Relaxed structures: Au2SnSb

Biaxial strain was applied to Au2SnSb in the (11-20) plane. Positive strain is tensile. Indices refer to the conventional cell of the ordered crystal (R-3m). The atoms and the rest of the lattice relaxed, so that the only stress is the imposed one.

Au2SnSb (R-3m), relaxed in LDA (VASP):
{"group": "R-3m", "cell": {"a": 4.013, "c": 18.952}, "sites": [["Au", "6c", 0, 0, 0.2504], ["Sb", "3b", 0, 0, 0.5], ["Sn", "3a", 0, 0, 0]]}

Au2SnSb (R-3m), relaxed in r2SCAN+rVV10 (our DFT code):
{"group": "R-3m", "cell": {"a": 4.054, "c": 19.116}, "sites": [["Au", "6c", 0, 0, 0.2503], ["Sb", "3b", 0, 0, 0.5], ["Sn", "3a", 0, 0, 0]]}

Au2SnSb (R-3m), relaxed in rMS-RPBEl (VASP):
{"group": "R-3m", "cell": {"a": 4.035, "c": 19.409}, "sites": [["Au", "6c", 0, 0, 0.2497], ["Sb", "3b", 0, 0, 0.5], ["Sn", "3a", 0, 0, 0]]}

Au2SnSb (R-3m), relaxed in HSE06 (our DFT code):
{"group": "R-3m", "cell": {"a": 4.057, "c": 19.439}, "sites": [["Au", "6c", 0, 0, 0.2492], ["Sb", "3b", 0, 0, 0.5], ["Sn", "3a", 0, 0, 0]]}

Au2SnSb (R-3m), relaxed in HSE12s (our DFT code):
{"group": "R-3m", "cell": {"a": 4.054, "c": 19.482}, "sites": [["Au", "6c", 0, 0, 0.2492], ["Sb", "3b", 0, 0, 0.5], ["Sn", "3a", 0, 0, 0]]}

Au2SnSb (R-3m), relaxed in optB88-vdW (CP2K):
{"group": "R-3m", "cell": {"a": 4.159, "c": 19.763}, "sites": [["Au", "6c", 0, 0, 0.2493], ["Sb", "3b", 0, 0, 0.5], ["Sn", "3a", 0, 0, 0]]}

Au2SnSb (R-3m), -1.5% biaxial strain in the (11-20) plane, relaxed in r2SCAN (our DFT code):
{"group": "C2/m", "cell": {"a": 6.961, "b": 4.158, "c": 6.719, "beta": 110.2}, "sites": [["Au", "4i", 0.2493, 0, 0.7503], ["Sb", "2d", 0, 0.5, 0.5], ["Sn", "2a", 0, 0, 0]]}

Au2SnSb (R-3m), -1.5% biaxial strain in the (11-20) plane, relaxed in PBEsol (our DFT code):
{"group": "C2/m", "cell": {"a": 6.93, "b": 4.139, "c": 6.629, "beta": 110.4}, "sites": [["Au", "4i", 0.2494, 0, 0.7502], ["Sb", "2d", 0, 0.5, 0.5], ["Sn", "2a", 0, 0, 0]]}

Au2SnSb (R-3m), -1.5% biaxial strain in the (11-20) plane, relaxed in r2SCAN+rVV10 (our DFT code):
{"group": "C2/m", "cell": {"a": 6.917, "b": 4.132, "c": 6.684, "beta": 110.18}, "sites": [["Au", "4i", 0.2496, 0, 0.7509], ["Sb", "2d", 0, 0.5, 0.5], ["Sn", "2a", 0, 0, 0]]}

Au2SnSb (R-3m), -1.5% biaxial strain in the (11-20) plane, relaxed in rMS-RPBEl (VASP):
{"group": "C2/m", "cell": {"a": 6.891, "b": 4.119, "c": 6.759, "beta": 109.87}, "sites": [["Au", "4i", 0.249, 0, 0.7493], ["Sb", "2d", 0, 0.5, 0.5], ["Sn", "2a", 0, 0, 0]]}

Au2SnSb (R-3m), -1.5% biaxial strain in the (11-20) plane, relaxed in HSE06 (our DFT code):
{"group": "C2/m", "cell": {"a": 6.916, "b": 4.137, "c": 6.798, "beta": 109.83}, "sites": [["Au", "4i", 0.2485, 0, 0.7482], ["Sb", "2d", 0, 0.5, 0.5], ["Sn", "2a", 0, 0, 0]]}

Au2SnSb (R-3m), -1.5% biaxial strain in the (11-20) plane, relaxed in HSE12s (our DFT code):
{"group": "C2/m", "cell": {"a": 6.917, "b": 4.137, "c": 6.8, "beta": 109.82}, "sites": [["Au", "4i", 0.2485, 0, 0.7481], ["Sb", "2d", 0, 0.5, 0.5], ["Sn", "2a", 0, 0, 0]]}

Au2SnSb (R-3m), -1.5% biaxial strain in the (11-20) plane, relaxed in optB88-vdW (CP2K):
{"group": "C2/m", "cell": {"a": 7.098, "b": 4.238, "c": 6.905, "beta": 110.04}, "sites": [["Au", "4i", 0.2485, 0, 0.7483], ["Sb", "2d", 0, 0.5, 0.5], ["Sn", "2a", 0, 0, 0]]}

Au2SnSb (R-3m), -0.75% biaxial strain in the (11-20) plane, relaxed in r2SCAN (our DFT code):
{"group": "C2/m", "cell": {"a": 7.014, "b": 4.117, "c": 6.77, "beta": 110.2}, "sites": [["Au", "4i", 0.2497, 0, 0.7503], ["Sb", "2d", 0, 0.5, 0.5], ["Sn", "2a", 0, 0, 0]]}

Au2SnSb (R-3m), -0.75% biaxial strain in the (11-20) plane, relaxed in PBEsol (our DFT code):
{"group": "C2/m", "cell": {"a": 6.983, "b": 4.099, "c": 6.679, "beta": 110.4}, "sites": [["Au", "4i", 0.2497, 0, 0.7502], ["Sb", "2d", 0, 0.5, 0.5], ["Sn", "2a", 0, 0, 0]]}

Au2SnSb (R-3m), -0.75% biaxial strain in the (11-20) plane, relaxed in r2SCAN+rVV10 (our DFT code):
{"group": "C2/m", "cell": {"a": 6.97, "b": 4.092, "c": 6.735, "beta": 110.18}, "sites": [["Au", "4i", 0.2499, 0, 0.7509], ["Sb", "2d", 0, 0.5, 0.5], ["Sn", "2a", 0, 0, 0]]}

Au2SnSb (R-3m), -0.75% biaxial strain in the (11-20) plane, relaxed in rMS-RPBEl (VASP):
{"group": "C2/m", "cell": {"a": 6.944, "b": 4.079, "c": 6.81, "beta": 109.87}, "sites": [["Au", "4i", 0.2493, 0, 0.7492], ["Sb", "2d", 0, 0.5, 0.5], ["Sn", "2a", 0, 0, 0]]}

Au2SnSb (R-3m), -0.75% biaxial strain in the (11-20) plane, relaxed in HSE06 (our DFT code):
{"group": "C2/m", "cell": {"a": 6.969, "b": 4.095, "c": 6.849, "beta": 109.83}, "sites": [["Au", "4i", 0.2488, 0, 0.748], ["Sb", "2d", 0, 0.5, 0.5], ["Sn", "2a", 0, 0, 0]]}

Au2SnSb (R-3m), -0.75% biaxial strain in the (11-20) plane, relaxed in HSE12s (our DFT code):
{"group": "C2/m", "cell": {"a": 6.97, "b": 4.094, "c": 6.852, "beta": 109.82}, "sites": [["Au", "4i", 0.2488, 0, 0.7479], ["Sb", "2d", 0, 0.5, 0.5], ["Sn", "2a", 0, 0, 0]]}

Au2SnSb (R-3m), -0.75% biaxial strain in the (11-20) plane, relaxed in optB88-vdW (CP2K):
{"group": "C2/m", "cell": {"a": 7.152, "b": 4.199, "c": 6.957, "beta": 110.04}, "sites": [["Au", "4i", 0.2489, 0, 0.7481], ["Sb", "2d", 0, 0.5, 0.5], ["Sn", "2a", 0, 0, 0]]}

Au2SnSb (R-3m), +0.75% biaxial strain in the (11-20) plane, relaxed in r2SCAN (our DFT code):
{"group": "C2/m", "cell": {"a": 7.12, "b": 4.041, "c": 6.872, "beta": 110.2}, "sites": [["Au", "4i", 0.2495, 0.5, 0.2499], ["Sb", "2d", 0, 0.5, 0.5], ["Sn", "2a", 0, 0, 0]]}

Au2SnSb (R-3m), +0.75% biaxial strain in the (11-20) plane, relaxed in PBEsol (our DFT code):
{"group": "C2/m", "cell": {"a": 7.089, "b": 4.024, "c": 6.78, "beta": 110.4}, "sites": [["Au", "4i", 0.2496, 0.5, 0.2501], ["Sb", "2d", 0, 0.5, 0.5], ["Sn", "2a", 0, 0, 0]]}

Au2SnSb (R-3m), +0.75% biaxial strain in the (11-20) plane, relaxed in r2SCAN+rVV10 (our DFT code):
{"group": "C2/m", "cell": {"a": 7.075, "b": 4.017, "c": 6.837, "beta": 110.18}, "sites": [["Au", "4i", 0.2494, 0.5, 0.2493], ["Sb", "2d", 0, 0.5, 0.5], ["Sn", "2a", 0, 0, 0]]}

Au2SnSb (R-3m), +0.75% biaxial strain in the (11-20) plane, relaxed in rMS-RPBEl (VASP):
{"group": "C2/m", "cell": {"a": 7.049, "b": 4.0, "c": 6.913, "beta": 109.87}, "sites": [["Au", "4i", 0.2499, 0.5, 0.2511], ["Sb", "2d", 0, 0.5, 0.5], ["Sn", "2a", 0, 0, 0]]}

Au2SnSb (R-3m), +0.75% biaxial strain in the (11-20) plane, relaxed in HSE06 (our DFT code):
{"group": "C2/m", "cell": {"a": 7.074, "b": 4.008, "c": 6.953, "beta": 109.83}, "sites": [["Au", "4i", 0.2498, 0, 0.7476], ["Sb", "2d", 0, 0.5, 0.5], ["Sn", "2a", 0, 0, 0]]}

Au2SnSb (R-3m), +0.75% biaxial strain in the (11-20) plane, relaxed in HSE12s (our DFT code):
{"group": "C2/m", "cell": {"a": 7.075, "b": 4.009, "c": 6.955, "beta": 109.82}, "sites": [["Au", "4i", 0.2497, 0, 0.7476], ["Sb", "2d", 0, 0.5, 0.5], ["Sn", "2a", 0, 0, 0]]}

Au2SnSb (R-3m), +0.75% biaxial strain in the (11-20) plane, relaxed in optB88-vdW (CP2K):
{"group": "C2/m", "cell": {"a": 7.26, "b": 4.122, "c": 7.063, "beta": 110.04}, "sites": [["Au", "4i", 0.2498, 0, 0.7478], ["Sb", "2d", 0, 0.5, 0.5], ["Sn", "2a", 0, 0, 0]]}

Au2SnSb (R-3m), +1.5% biaxial strain in the (11-20) plane, relaxed in r2SCAN (our DFT code):
{"group": "C2/m", "cell": {"a": 7.173, "b": 4.002, "c": 6.923, "beta": 110.2}, "sites": [["Au", "4i", 0.2491, 0.5, 0.2502], ["Sb", "2d", 0, 0.5, 0.5], ["Sn", "2a", 0, 0, 0]]}

Au2SnSb (R-3m), +1.5% biaxial strain in the (11-20) plane, relaxed in PBEsol (our DFT code):
{"group": "C2/m", "cell": {"a": 7.142, "b": 3.985, "c": 6.831, "beta": 110.4}, "sites": [["Au", "4i", 0.2492, 0.5, 0.2503], ["Sb", "2d", 0, 0.5, 0.5], ["Sn", "2a", 0, 0, 0]]}

Au2SnSb (R-3m), +1.5% biaxial strain in the (11-20) plane, relaxed in LDA (VASP):
{"group": "C2/m", "cell": {"a": 7.054, "b": 3.938, "c": 6.831, "beta": 110.13}, "sites": [["Au", "4i", 0.249, 0.5, 0.2492], ["Sb", "2d", 0, 0.5, 0.5], ["Sn", "2a", 0, 0, 0]]}

Au2SnSb (R-3m), +1.5% biaxial strain in the (11-20) plane, relaxed in r2SCAN+rVV10 (our DFT code):
{"group": "C2/m", "cell": {"a": 7.128, "b": 3.98, "c": 6.888, "beta": 110.18}, "sites": [["Au", "4i", 0.2491, 0.5, 0.2496], ["Sb", "2d", 0, 0.5, 0.5], ["Sn", "2a", 0, 0, 0]]}

Au2SnSb (R-3m), +1.5% biaxial strain in the (11-20) plane, relaxed in rMS-RPBEl (VASP):
{"group": "C2/m", "cell": {"a": 7.101, "b": 3.965, "c": 6.964, "beta": 109.87}, "sites": [["Au", "4i", 0.2496, 0.5, 0.2515], ["Sb", "2d", 0, 0.5, 0.5], ["Sn", "2a", 0, 0, 0]]}

Au2SnSb (R-3m), +1.5% biaxial strain in the (11-20) plane, relaxed in HSE06 (our DFT code):
{"group": "C2/m", "cell": {"a": 7.127, "b": 3.969, "c": 7.005, "beta": 109.83}, "sites": [["Au", "4i", 0.2497, 0.5, 0.2525], ["Sb", "2d", 0, 0.5, 0.5], ["Sn", "2a", 0, 0, 0]]}

Au2SnSb (R-3m), +1.5% biaxial strain in the (11-20) plane, relaxed in HSE12s (our DFT code):
{"group": "C2/m", "cell": {"a": 7.128, "b": 3.97, "c": 7.007, "beta": 109.82}, "sites": [["Au", "4i", 0.2498, 0.5, 0.2526], ["Sb", "2d", 0, 0.5, 0.5], ["Sn", "2a", 0, 0, 0]]}

Au2SnSb (R-3m), +1.5% biaxial strain in the (11-20) plane, relaxed in optB88-vdW (CP2K):
{"group": "C2/m", "cell": {"a": 7.314, "b": 4.084, "c": 7.115, "beta": 110.04}, "sites": [["Au", "4i", 0.2497, 0.5, 0.2524], ["Sb", "2d", 0, 0.5, 0.5], ["Sn", "2a", 0, 0, 0]]}

Au2SnSb (R-3m), +1.5% biaxial strain in the (11-20) plane, other dimensions held, relaxed in r2SCAN (our DFT code):
{"group": "C2/m", "cell": {"a": 7.173, "b": 4.08, "c": 6.923, "beta": 110.2}, "sites": [["Au", "4i", 0.2498, 0.5, 0.2507], ["Sb", "2d", 0, 0.5, 0.5], ["Sn", "2a", 0, 0, 0]]}

Au2SnSb (R-3m), +1.5% biaxial strain in the (11-20) plane, other dimensions held, relaxed in PBEsol (our DFT code):
{"group": "C2/m", "cell": {"a": 7.142, "b": 4.062, "c": 6.831, "beta": 110.4}, "sites": [["Au", "4i", 0.2499, 0.5, 0.251], ["Sb", "2d", 0, 0.5, 0.5], ["Sn", "2a", 0, 0, 0]]}

Au2SnSb (R-3m), +1.5% biaxial strain in the (11-20) plane, other dimensions held, relaxed in r2SCAN+rVV10 (our DFT code):
{"group": "C2/m", "cell": {"a": 7.128, "b": 4.055, "c": 6.888, "beta": 110.18}, "sites": [["Au", "4i", 0.2496, 0.5, 0.2501], ["Sb", "2d", 0, 0.5, 0.5], ["Sn", "2a", 0, 0, 0]]}

Au2SnSb (R-3m), +1.5% biaxial strain in the (11-20) plane, other dimensions held, relaxed in rMS-RPBEl (VASP):
{"group": "C2/m", "cell": {"a": 7.101, "b": 4.039, "c": 6.964, "beta": 109.87}, "sites": [["Au", "4i", 0.2497, 0, 0.7478], ["Sb", "2d", 0, 0.5, 0.5], ["Sn", "2a", 0, 0, 0]]}

Au2SnSb (R-3m), +1.5% biaxial strain in the (11-20) plane, other dimensions held, relaxed in HSE06 (our DFT code):
{"group": "C2/m", "cell": {"a": 7.127, "b": 4.054, "c": 7.005, "beta": 109.83}, "sites": [["Au", "4i", 0.2494, 0, 0.7465], ["Sb", "2d", 0, 0.5, 0.5], ["Sn", "2a", 0, 0, 0]]}

Au2SnSb (R-3m), +1.5% biaxial strain in the (11-20) plane, other dimensions held, relaxed in HSE12s (our DFT code):
{"group": "C2/m", "cell": {"a": 7.128, "b": 4.054, "c": 7.007, "beta": 109.82}, "sites": [["Au", "4i", 0.2493, 0, 0.7464], ["Sb", "2d", 0, 0.5, 0.5], ["Sn", "2a", 0, 0, 0]]}

Au2SnSb (R-3m), +1.5% biaxial strain in the (11-20) plane, other dimensions held, relaxed in optB88-vdW (CP2K):
{"group": "C2/m", "cell": {"a": 7.314, "b": 4.16, "c": 7.115, "beta": 110.04}, "sites": [["Au", "4i", 0.2495, 0, 0.7467], ["Sb", "2d", 0, 0.5, 0.5], ["Sn", "2a", 0, 0, 0]]}
